Relaxed structures: HfSTe

In HfSTe, one S atom in 8 was replaced by N or Br. All runs used one cell of 24 atoms, in which the atoms and the lattice relaxed.

HfSTe (P21/m), relaxed in r2SCAN+D3(BJ) (our DFT code):
{"group": "P2_1/m", "cell": {"a": 6.558, "b": 3.809, "c": 6.692, "beta": 95.36}, "sites": [["Hf", "2e", 0.2634, 0.75, 0.9976], ["S", "2e", 0.3928, 0.25, 0.7954], ["Te", "2e", 0.1073, 0.25, 0.2714]]}

HfSTe (P21/m), relaxed in rVV10 (our DFT code):
{"group": "P2_1/m", "cell": {"a": 6.619, "b": 3.843, "c": 6.678, "beta": 95.91}, "sites": [["Hf", "2e", 0.2637, 0.75, 0.9971], ["S", "2e", 0.3904, 0.25, 0.7914], ["Te", "2e", 0.1101, 0.25, 0.2775]]}

HfSTe (P21/m), relaxed in r2SCAN+D3(BJ)-ATM (our DFT code):
{"group": "P2_1/m", "cell": {"a": 6.566, "b": 3.816, "c": 6.749, "beta": 95.52}, "sites": [["Hf", "2e", 0.2634, 0.75, 0.998], ["S", "2e", 0.3919, 0.25, 0.7976], ["Te", "2e", 0.1078, 0.25, 0.2693]]}

HfSTe (P21/m), relaxed in rev-vdW-DF2 (CP2K):
{"group": "P2_1/m", "cell": {"a": 6.514, "b": 3.792, "c": 6.689, "beta": 96.72}, "sites": [["Hf", "2e", 0.2627, 0.75, 0.9966], ["S", "2e", 0.3876, 0.25, 0.7933], ["Te", "2e", 0.1159, 0.25, 0.2778]]}

N substituting for S in HfSTe (P21/m), 1 in 8, relaxed in r2SCAN+D3(BJ) (our DFT code):
24
Lattice="-6.39 0 -6.2088 7.1329 0 -6.9059 0.3715 -7.4494 -6.5573" pbc="T T T"
Hf 1.013 -6.518 -17.764
N 1.632 -6.518 -15.818
Hf 0.924 -4.826 -14.948
Te 5.749 -6.518 -14.075
Te -1.008 -2.825 -13.752
Te -1.059 -6.518 -13.681
Te 2.562 -4.663 -12.536
Te -4.203 -4.675 -12.101
Hf 0.698 -6.518 -11.359
Hf 0.648 -2.8 -11.38
S 5.924 -4.596 -10.857
S -0.745 -4.668 -10.463
S -0.837 -0.991 -10.508
S 1.948 -6.518 -9.167
S 1.933 -2.752 -9.202
S -4.828 -2.835 -8.853
Hf 0.552 -0.761 -8.39
Hf 0.527 -4.629 -8.266
Te -1.38 -2.762 -7.194
Te 2.19 -0.924 -5.979
Te -4.575 -0.912 -5.544
Hf 0.277 -2.787 -4.822
S -1.117 -0.919 -3.906
Hf 0.155 -0.958 -1.709

N substituting for S in HfSTe (P21/m), 1 in 8, relaxed in rVV10 (our DFT code):
24
Lattice="-6.3357 0 -6.2428 7.1254 0 -6.9983 0.3948 -7.5344 -6.6205" pbc="T T T"
Hf 1.076 -6.593 -17.936
N 1.703 -6.593 -15.968
Hf 0.984 -4.88 -15.09
Te 5.73 -6.593 -14.249
Te -1.038 -6.593 -13.821
Te 2.639 -4.713 -12.65
Te -4.097 -4.729 -12.185
Hf 0.743 -6.593 -11.465
Hf 0.684 -2.833 -11.486
S 5.911 -4.649 -10.992
S -0.726 -4.723 -10.571
S -0.82 -1.002 -10.615
S 1.985 -2.783 -9.285
S 2 -6.593 -9.249
S -4.746 -2.867 -8.907
Hf 0.59 -0.77 -8.47
Hf 0.556 -4.682 -8.345
Te 5.345 -2.857 -7.65
Te -1.386 -2.794 -7.272
Te 2.244 -0.938 -6.03
Te -4.492 -0.922 -5.564
Hf 0.289 -2.818 -4.865
S -1.121 -0.928 -3.951
Hf 0.161 -0.969 -1.724

N substituting for S in HfSTe (P21/m), 1 in 8, relaxed in r2SCAN+D3(BJ)-ATM (our DFT code):
24
Lattice="-6.4336 0 -6.203 7.206 0 -6.9245 0.3862 -7.4606 -6.5637" pbc="T T T"
Hf 1.056 -6.528 -17.78
N 1.664 -6.528 -15.831
Hf 0.954 -4.834 -14.963
Te 5.839 -6.528 -14.102
Te -0.979 -2.828 -13.767
Te -1.031 -6.528 -13.697
Te 2.589 -4.671 -12.547
Te -4.232 -4.682 -12.098
Hf 0.726 -6.528 -11.369
Hf 0.677 -2.804 -11.39
S 6.009 -4.603 -10.885
S -0.718 -4.675 -10.477
S -0.811 -0.992 -10.525
S 1.967 -6.528 -9.171
S 1.951 -2.755 -9.205
S -4.869 -2.841 -8.844
Hf 0.568 -0.761 -8.399
Hf 0.545 -4.636 -8.274
Te -1.365 -2.767 -7.204
Te 2.203 -0.925 -5.983
Te -4.618 -0.914 -5.535
Hf 0.291 -2.791 -4.827
S -1.104 -0.921 -3.914
Hf 0.158 -0.96 -1.711

N substituting for S in HfSTe (P21/m), 1 in 8, relaxed in rev-vdW-DF2 (CP2K):
24
Lattice="-6.2951 0 -6.0842 7.1864 0 -6.9312 0.4456 -7.4389 -6.5077" pbc="T T T"
Hf 1.207 -6.509 -17.638
N 1.82 -6.509 -15.694
Hf 1.109 -4.816 -14.829
Te 5.837 -6.509 -14.083
Te -0.928 -6.509 -13.622
Te 2.739 -4.655 -12.403
Te -4.009 -4.666 -11.897
Hf 0.819 -6.509 -11.278
Hf 0.769 -2.802 -11.297
S 6.021 -4.587 -10.865
S -0.637 -4.664 -10.401
S -0.72 -0.992 -10.441
S 2.053 -6.509 -9.08
S 2.043 -2.759 -9.117
S -4.697 -2.82 -8.693
Hf 0.664 -0.763 -8.322
Hf 0.62 -4.626 -8.192
Te 5.411 -2.824 -7.6
Te -1.33 -2.755 -7.176
Te 2.294 -0.924 -5.895
Te -4.455 -0.913 -5.389
Hf 0.323 -2.777 -4.789
S -1.083 -0.915 -3.893
Hf 0.174 -0.953 -1.685

Br substituting for S in HfSTe (P21/m), 1 in 8, relaxed in r2SCAN+D3(BJ) (our DFT code):
24
Lattice="-6.4606 0 -6.3209 6.9492 0 -6.7732 0.2443 -7.6214 -6.547" pbc="T T T"
Hf 0.617 -6.669 -18.046
Br 2.175 -6.669 -15.748
Hf 0.485 -4.638 -14.736
Te 5.399 -6.669 -13.957
Te -1.292 -6.669 -13.737
Te 2.251 -4.755 -12.489
Hf 0.372 -6.669 -11.372
Hf 0.403 -2.836 -11.337
S 5.754 -4.802 -10.655
S -0.998 -4.757 -10.447
S -0.951 -0.914 -10.429
S 1.742 -6.669 -9.225
S 1.729 -2.859 -9.182
S -4.976 -2.857 -8.955
Hf 0.356 -4.779 -8.308
Hf 0.24 -1.078 -8.189
Te 5.128 -2.807 -7.364
Te -1.576 -2.909 -7.138
Te 2.034 -4.764 -5.947
Te 2.006 -0.961 -5.942
Te -4.671 -0.952 -5.721
Hf 0.159 -2.88 -4.79
S -1.242 -0.959 -3.9
Hf 0.112 -0.937 -1.761

Br substituting for S in HfSTe (P21/m), 1 in 8, relaxed in rVV10 (our DFT code):
24
Lattice="-6.4184 0 -6.3636 6.9507 0 -6.8668 0.2661 -7.7046 -6.6152" pbc="T T T"
Hf 0.669 -6.741 -18.24
Br 2.252 -6.741 -15.912
Hf 0.527 -4.681 -14.884
Te 5.398 -6.741 -14.135
Te -1.28 -6.741 -13.889
Te 2.321 -4.809 -12.612
Te -4.332 -4.816 -12.364
Hf 0.401 -6.741 -11.49
Hf 0.439 -2.865 -11.451
S 5.749 -4.854 -10.794
S -0.983 -4.808 -10.559
S -0.935 -0.924 -10.542
S 1.798 -6.741 -9.32
S 1.782 -2.89 -9.272
S -4.903 -2.889 -9.02
Hf 0.395 -4.833 -8.399
Hf 0.261 -1.097 -8.268
Te 5.099 -2.832 -7.47
Te -1.585 -2.947 -7.218
Te 2.054 -0.969 -5.997
Te -4.598 -0.962 -5.749
Hf 0.173 -2.913 -4.836
S -1.249 -0.971 -3.943
Hf 0.129 -0.946 -1.784

Br substituting for S in HfSTe (P21/m), 1 in 8, relaxed in r2SCAN+D3(BJ)-ATM (our DFT code):
24
Lattice="-6.5076 0 -6.3146 7.0213 0 -6.7884 0.2569 -7.6345 -6.5515" pbc="T T T"
Hf 0.654 -6.68 -18.058
Br 2.201 -6.68 -15.751
Hf 0.512 -4.643 -14.745
Te 5.482 -6.68 -13.98
Te -1.267 -6.68 -13.75
Te 2.276 -4.762 -12.495
Hf 0.395 -6.68 -11.38
Hf 0.424 -2.841 -11.345
S 5.838 -4.811 -10.678
S -0.974 -4.765 -10.46
S -0.927 -0.915 -10.442
S 1.757 -6.68 -9.224
S 1.743 -2.864 -9.182
S -5.022 -2.861 -8.945
Hf 0.372 -4.788 -8.314
Hf 0.255 -1.083 -8.193
Te 5.198 -2.811 -7.383
Te -1.566 -2.915 -7.146
Te 2.048 -4.772 -5.948
Te 2.02 -0.964 -5.943
Te -4.717 -0.954 -5.711
Hf 0.168 -2.885 -4.793
S -1.231 -0.961 -3.908
Hf 0.115 -0.938 -1.763

Br substituting for S in HfSTe (P21/m), 1 in 8, relaxed in rev-vdW-DF2 (CP2K):
24
Lattice="-6.3837 0 -6.226 6.9948 0 -6.8026 0.3056 -7.6089 -6.5143" pbc="T T T"
Hf 0.786 -6.658 -17.967
Br 2.338 -6.658 -15.655
Hf 0.622 -4.621 -14.65
Te 5.495 -6.658 -13.976
Te -1.196 -6.658 -13.696
Te 2.394 -4.745 -12.393
Te -4.263 -4.753 -12.119
Hf 0.466 -6.658 -11.319
Hf 0.496 -2.827 -11.281
S 5.828 -4.799 -10.678
S -0.91 -4.749 -10.406
S -0.861 -0.908 -10.39
S 1.843 -6.658 -9.169
S 1.822 -2.853 -9.123
S -4.867 -2.854 -8.835
Hf 0.448 -4.773 -8.27
Hf 0.316 -1.086 -8.135
Te 5.147 -2.798 -7.421
Te -1.542 -2.908 -7.133
Te 2.089 -0.961 -5.879
Te -4.568 -0.954 -5.604
Hf 0.191 -2.879 -4.767
S -1.216 -0.958 -3.892
Hf 0.142 -0.934 -1.756
